Relaxed structures: Ag2In3

Films of Ag2In3 with (10-10) faces were cut to different thicknesses. Each has the bulk's composition, and bare surfaces. The in-plane lattice was held at the bulk's, and all atoms relaxed.

The (10-10) surface of Ag2In3 (P-3m1), 4.1 Å film, relaxed in PBEsol (VASP):
5
Lattice="4.6928 0 0 0 5.838 0 0 0 15.7063" pbc="T T F"
Ag 0 0.957 6.535
In 0 3.832 6.502
In 2.346 0 7.853
In 0 2.006 9.204
Ag 0 4.881 9.171

The (10-10) surface of Ag2In3 (P-3m1), 8.1 Å film, relaxed in PBEsol (VASP):
10
Lattice="4.6928 0 0 0 5.838 0 0 0 19.7656" pbc="T T F"
In 0 3.695 6.663
Ag 0 0.932 6.923
In 2.346 5.474 7.542
Ag 0 5.072 9.435
In 0 2.119 9.46
Ag 2.346 0.766 10.33
In 2.346 3.719 10.306
In 0 0.364 12.223
Ag 2.346 4.906 12.843
In 2.346 2.143 13.103
